SrZn3O4 (R-3m)

This crystal was built from SrCa3O4 (R-3m; itself made from CaO by substitution) by replacing Ca by Zn.

Structure relaxed by PBEsol in the program VASP. Also run on that structure: PBE+D3(BJ) (Quantum ESPRESSO). Relaxed separately: the machine-learned potential SevenNet-l3i5+D3(BJ).

Computing times, on virtual CPUs of a shared server
Method | k-points | One run
PBEsol (VASP) | 10×10×10 | not given
PBE+D3(BJ) (Quantum ESPRESSO) | 10×10×10 | 2.8 min on 4 CPUs
SevenNet-l3i5+D3(BJ) | n/a | under 1 s on 1 CPU
One run is the wall time to compute the 8-atom cell from scratch, at fixed geometry with those k-points, plus any analysis of its bands, orbitals and charges, which differs between methods.

The crystal is trigonal (R-3m). Its primitive cell in extended XYZ format, in Å:
8
Lattice="1.5989 2.7694 0 -1.5989 2.7694 0 0 -1.8463 10.1653" pbc="T T T"
O 0 1.846 8.992
O 0 3.693 6.658
O 0 0 3.507
O 0 1.846 1.173
Zn 0 0 0
Zn 0 0 7.818
Zn 0 3.693 2.347
Sr 0 1.846 5.083

Sr has 6 O at 2.43 Å; Zn has 6 O at 2.18 to 2.19 Å.

Property | Method and value
Band gap (eV) | PBEsol gives 1.35, PBE+D3(BJ) gives 1.49
Formation energy (eV/atom) | PBEsol gives −1.625, SevenNet-l3i5+D3(BJ) gives −1.626
Volume per atom (Å³) | PBEsol gives 11.25, SevenNet-l3i5+D3(BJ) gives 11.38
Bulk modulus (GPa) | SevenNet-l3i5+D3(BJ) gives 141
Harmonic-mean electron mass (m_e) | PBEsol gives 0.224
Harmonic-mean hole mass (m_e) | PBEsol gives 0.98

In PBEsol the gap is indirect; the valence edge is mainly O p; the conduction edge is mainly Zn s and O s.

At 0 K, SevenNet-l3i5+D3(BJ) finds no imaginary vibration in a supercell of 32 atoms.